Relaxed structures: TaAl3

In TaAl3, one Ta atom in 9 was replaced by Na, Ag or Pb. All runs used one cell of 36 atoms, in which the atoms and the lattice relaxed.

TaAl3 (I4/mmm), relaxed in HSEsol+SOC:
{"group": "I4/mmm", "cell": {"a": 3.815, "c": 8.48}, "sites": [["Al", "2b", 0, 0, 0.5], ["Al", "4d", 0, 0.5, 0.25], ["Ta", "2a", 0, 0, 0]]}

Na substituting for Ta in TaAl3 (I4/mmm), 1 in 9, relaxed in r2SCAN:
{"group": "I4/mmm", "cell": {"a": 11.565, "c": 8.542}, "sites": [["Al", "2b", 0, 0, 0.5], ["Al", "4d", 0, 0.5, 0.25], ["Al", "8h", 0.1687, 0.1687, 0], ["Al", "8j", 0, 0.3336, 0.5], ["Al", "16k", 0.1668, 0.3332, 0.25], ["Al", "16n", 0, 0.1696, 0.2535], ["Na", "2a", 0, 0, 0], ["Ta", "8h", 0.1658, 0.1658, 0.5], ["Ta", "8i", 0, 0.3323, 0]]}

Na substituting for Ta in TaAl3 (I4/mmm), 1 in 9, relaxed in PBEsol:
{"group": "I4/mmm", "cell": {"a": 11.549, "c": 8.534}, "sites": [["Al", "2b", 0, 0, 0.5], ["Al", "4d", 0, 0.5, 0.25], ["Al", "8h", 0.1685, 0.1685, 0], ["Al", "8j", 0, 0.3337, 0.5], ["Al", "16k", 0.1668, 0.3332, 0.25], ["Al", "16n", 0, 0.1697, 0.2536], ["Na", "2a", 0, 0, 0], ["Ta", "8h", 0.1658, 0.1658, 0.5], ["Ta", "8i", 0, 0.3324, 0]]}

Na substituting for Ta in TaAl3 (I4/mmm), 1 in 9, relaxed in HSE06:
{"group": "I4/mmm", "cell": {"a": 11.565, "c": 8.569}, "sites": [["Al", "2b", 0, 0, 0.5], ["Al", "4d", 0, 0.5, 0.25], ["Al", "8h", 0.1687, 0.1687, 0], ["Al", "8j", 0, 0.3335, 0.5], ["Al", "16k", 0.1668, 0.3332, 0.25], ["Al", "16n", 0, 0.1695, 0.254], ["Na", "2a", 0, 0, 0], ["Ta", "8h", 0.1658, 0.1658, 0.5], ["Ta", "8i", 0, 0.3322, 0]]}

Na substituting for Ta in TaAl3 (I4/mmm), 1 in 9, relaxed in HSEsol+SOC:
{"group": "I4/mmm", "cell": {"a": 11.505, "c": 8.519}, "sites": [["Al", "2b", 0, 0, 0.5], ["Al", "4d", 0, 0.5, 0.25], ["Al", "8h", 0.1688, 0.1688, 0], ["Al", "8j", 0, 0.3335, 0.5], ["Al", "16k", 0.1668, 0.3332, 0.25], ["Al", "16n", 0, 0.1696, 0.2538], ["Na", "2a", 0, 0, 0], ["Ta", "8h", 0.1657, 0.1657, 0.5], ["Ta", "8i", 0, 0.3323, 0]]}

Ag substituting for Ta in TaAl3 (I4/mmm), 1 in 9, relaxed in r2SCAN:
{"group": "I4/mmm", "cell": {"a": 11.584, "c": 8.454}, "sites": [["Ag", "2a", 0, 0, 0], ["Al", "2b", 0, 0, 0.5], ["Al", "4d", 0, 0.5, 0.25], ["Al", "8h", 0.1676, 0.1676, 0], ["Al", "8j", 0, 0.3335, 0.5], ["Al", "16k", 0.1668, 0.3332, 0.25], ["Al", "16n", 0, 0.1696, 0.2503], ["Ta", "8h", 0.1646, 0.1646, 0.5], ["Ta", "8i", 0, 0.3342, 0]]}

Ag substituting for Ta in TaAl3 (I4/mmm), 1 in 9, relaxed in PBEsol:
{"group": "I4/mmm", "cell": {"a": 11.568, "c": 8.447}, "sites": [["Ag", "2a", 0, 0, 0], ["Al", "2b", 0, 0, 0.5], ["Al", "4d", 0, 0.5, 0.25], ["Al", "8h", 0.1674, 0.1674, 0], ["Al", "8j", 0, 0.3335, 0.5], ["Al", "16k", 0.1668, 0.3332, 0.25], ["Al", "16n", 0, 0.1697, 0.2502], ["Ta", "8h", 0.1645, 0.1645, 0.5], ["Ta", "8i", 0, 0.3343, 0]]}

Ag substituting for Ta in TaAl3 (I4/mmm), 1 in 9, relaxed in HSE06:
{"group": "I4/mmm", "cell": {"a": 11.588, "c": 8.483}, "sites": [["Ag", "2a", 0, 0, 0], ["Al", "2b", 0, 0, 0.5], ["Al", "4d", 0, 0.5, 0.25], ["Al", "8h", 0.168, 0.168, 0], ["Al", "8j", 0, 0.3335, 0.5], ["Al", "16k", 0.1668, 0.3332, 0.25], ["Al", "16n", 0, 0.1697, 0.2509], ["Ta", "8h", 0.1645, 0.1645, 0.5], ["Ta", "8i", 0, 0.334, 0]]}

Ag substituting for Ta in TaAl3 (I4/mmm), 1 in 9, relaxed in HSEsol+SOC:
{"group": "I4/mmm", "cell": {"a": 11.526, "c": 8.432}, "sites": [["Ag", "2a", 0, 0, 0], ["Al", "2b", 0, 0, 0.5], ["Al", "4d", 0, 0.5, 0.25], ["Al", "8h", 0.1679, 0.1679, 0], ["Al", "8j", 0, 0.3335, 0.5], ["Al", "16k", 0.1668, 0.3332, 0.25], ["Al", "16n", 0, 0.1697, 0.2506], ["Ta", "8h", 0.1645, 0.1645, 0.5], ["Ta", "8i", 0, 0.3342, 0]]}

Pb substituting for Ta in TaAl3 (I4/mmm), 1 in 9, relaxed in r2SCAN:
{"group": "I4/mmm", "cell": {"a": 11.664, "c": 8.535}, "sites": [["Al", "2b", 0, 0, 0.5], ["Al", "4d", 0, 0.5, 0.25], ["Al", "8h", 0.1734, 0.1734, 0], ["Al", "8j", 0, 0.3346, 0.5], ["Al", "16k", 0.1667, 0.3333, 0.25], ["Al", "16n", 0, 0.1741, 0.2568], ["Pb", "2a", 0, 0, 0], ["Ta", "8h", 0.1643, 0.1643, 0.5], ["Ta", "8i", 0, 0.3333, 0]]}

Pb substituting for Ta in TaAl3 (I4/mmm), 1 in 9, relaxed in PBEsol:
{"group": "I4/mmm", "cell": {"a": 11.647, "c": 8.533}, "sites": [["Al", "2b", 0, 0, 0.5], ["Al", "4d", 0, 0.5, 0.25], ["Al", "8h", 0.1734, 0.1734, 0], ["Al", "8j", 0, 0.3347, 0.5], ["Al", "16k", 0.1667, 0.3333, 0.25], ["Al", "16n", 0, 0.174, 0.257], ["Pb", "2a", 0, 0, 0], ["Ta", "8h", 0.1642, 0.1642, 0.5], ["Ta", "8i", 0, 0.3333, 0]]}

Pb substituting for Ta in TaAl3 (I4/mmm), 1 in 9, relaxed in HSE06:
{"group": "I4/mmm", "cell": {"a": 11.667, "c": 8.566}, "sites": [["Al", "2b", 0, 0, 0.5], ["Al", "4d", 0, 0.5, 0.25], ["Al", "8h", 0.1738, 0.1738, 0], ["Al", "8j", 0, 0.3346, 0.5], ["Al", "16k", 0.1667, 0.3333, 0.25], ["Al", "16n", 0, 0.174, 0.2575], ["Pb", "2a", 0, 0, 0], ["Ta", "8h", 0.1643, 0.1643, 0.5], ["Ta", "8i", 0, 0.3329, 0]]}

Pb substituting for Ta in TaAl3 (I4/mmm), 1 in 9, relaxed in HSEsol+SOC:
{"group": "I4/mmm", "cell": {"a": 11.605, "c": 8.51}, "sites": [["Al", "2b", 0, 0, 0.5], ["Al", "4d", 0, 0.5, 0.25], ["Al", "8h", 0.1735, 0.1735, 0], ["Al", "8j", 0, 0.3346, 0.5], ["Al", "16k", 0.1667, 0.3333, 0.25], ["Al", "16n", 0, 0.174, 0.2571], ["Pb", "2a", 0, 0, 0], ["Ta", "8h", 0.1642, 0.1642, 0.5], ["Ta", "8i", 0, 0.3332, 0]]}
